Relaxed structures: LiAg7

In LiAg7, one Ag atom in 28 (next to 12 Ag) was replaced by Mg or Ni. All runs used one cell of 32 atoms, in which the atoms and the lattice relaxed.

Mg substituting for Ag (next to 12 Ag) in LiAg7 (Fm-3m), 1 in 28, relaxed in LDA (VASP):
{"group": "Pm-3m", "cell": {"a": 7.963}, "sites": [["Ag", "3c", 0, 0.5, 0.5], ["Ag", "12i", 0, 0.2499, 0.2499], ["Ag", "12j", 0.2502, 0.2502, 0.5], ["Li", "1b", 0.5, 0.5, 0.5], ["Li", "3d", 0, 0, 0.5], ["Mg", "1a", 0, 0, 0]]}

Ni substituting for Ag (next to 12 Ag) in LiAg7 (Fm-3m), 1 in 28, relaxed in LDA (VASP):
{"group": "Pm-3m", "cell": {"a": 7.925}, "sites": [["Ag", "3c", 0, 0.5, 0.5], ["Ag", "12i", 0, 0.2458, 0.2458], ["Ag", "12j", 0.2491, 0.2491, 0.5], ["Li", "1b", 0.5, 0.5, 0.5], ["Li", "3d", 0, 0, 0.5], ["Ni", "1a", 0, 0, 0]]}
